Crystal record: ReRuPt2 (P3m1)

ReRuPt2 was modelled from MoRuPt2 (P3m1; itself made from Ru by substitution) by replacing Mo by Re.

The geometry is from PBEsol (420 eV cutoff) under symmetry constraints. Values from the machine-learned potential SevenNet-l3i5 follow a separate relaxation.

Computing times, on virtual CPUs of a shared Intel Xeon (Granite Rapids) server
Method | k-points | One run
PBEsol | 16×16×4 | 54 s on 1 CPU
r2SCAN | 16×16×4 | 57 s on 1 CPU
SevenNet-l3i5 | n/a | under 1 s on 1 CPU
One run is the wall time to compute the 4-atom cell from scratch, at fixed geometry with those k-points, plus any analysis of its bands, orbitals and charges, which differs between methods.

The plasma energy is the unscreened one, from the bands' slopes on the Fermi surface, which was sampled on a fine grid of its own, and not on the k-mesh. It is not the plasmon's energy, which is shifted by transitions between bands. Among metals that have been measured, Drude fits to optical data mostly come within 10% of such values for simple and noble metals. They are up to about 40% lower for transition metals and their compounds, and lower still for strongly correlated ones. The mean over directions is a root mean square, and can be far from the value in any one direction: here the values in the basal plane and along c differ by a factor of up to 1.6. Spin-orbit coupling can matter with Pt and Re: in tests on metals with 5d elements, it lowered the plasma energy by 5% typically and 17% at most. The resistivity is only the part that phonons cause in a perfect, ordered crystal, by the Boltzmann equation with harmonic phonons and no thermal expansion. In tests, half of 39 compounds measured 1.2 to 2 times PBEsol's, in part from their defects. A third measured more, carbides often several times as much, and a few somewhat less. Spin-orbit coupling is left out, and can matter with Pt or Re: in tests with Ta, W, Re, Ir and Pt, leaving it out put the resistivity 4 to 36% low. The mean over directions is the inverse of the mean conductivity, and is near a polycrystal's value.

data_ReRuPt2
_symmetry_space_group_name_H-M 'P3m1'
_symmetry_Int_Tables_number 156
_cell_length_a 2.748
_cell_length_b 2.748
_cell_length_c 8.868
_cell_angle_alpha 90
_cell_angle_beta 90
_cell_angle_gamma 120
loop_
_atom_site_label
_atom_site_fract_x
_atom_site_fract_y
_atom_site_fract_z
Re1 0.6667 0.3333 0.3662
Ru1 0.3333 0.6667 0.1371
Pt1 0.3333 0.6667 0.6135
Pt2 0.6667 0.3333 0.8831

At 0 K, PBEsol finds no imaginary vibration in a supercell of 128 atoms, though SevenNet-l3i5 finds it unstable, with imaginary vibration in a supercell of 64 atoms (down to 39i cm⁻¹).

Property | PBEsol | SevenNet-l3i5
Formation energy (eV/atom) | −0.118 | −0.096
Volume per atom (Å³) | 14.50 | 15.14
Resistivity from phonons at 300 K (mean over directions), in μΩ cm | 10.4 | n/a
Drude plasma energy (mean over directions), in eV | 6.53 | n/a

It has no band gap in PBEsol, and the states at the Fermi level are mainly Pt d and Ru d.